Relaxed structures: TaNbO5

In TaNbO5, every Nb atom was replaced by V or Sb. Each began in the structure of TaNbO5, and the atoms and the lattice relaxed within its symmetry.

TaVO5 (Pm), unstable to distortion according to a learned potential, relaxed in LDA (VASP):
{"group": "Pm", "cell": {"a": 3.736, "b": 3.602, "c": 6.251, "beta": 98.12}, "sites": [["O", "1a", 0.083, 0, 0.5011], ["O", "1a", 0.2691, 0, 0.1084], ["O", "1a", 0.7186, 0, 0.8616], ["O", "1b", 0.2165, 0.5, 0.7944], ["O", "1b", 0.7303, 0.5, 0.271], ["Ta", "1a", 0.8006, 0, 0.1932], ["V", "1a", 0.182, 0, 0.7702]]}

TaVO5 (Pm), held on the lattice of TaNbO5, relaxed in LDA (VASP):
{"group": "Pm", "cell": {"a": 3.817, "b": 3.837, "c": 6.742, "beta": 106.23}, "sites": [["O", "1a", 0.1828, 0, 0.8751], ["O", "1a", 0.5054, 0, 0.4825], ["O", "1a", 0.8075, 0, 0.1323], ["O", "1b", 0.3461, 0.5, 0.2009], ["O", "1b", 0.6282, 0.5, 0.7716], ["Ta", "1a", 0.6542, 0, 0.8138], ["V", "1a", 0.3757, 0, 0.2238]]}
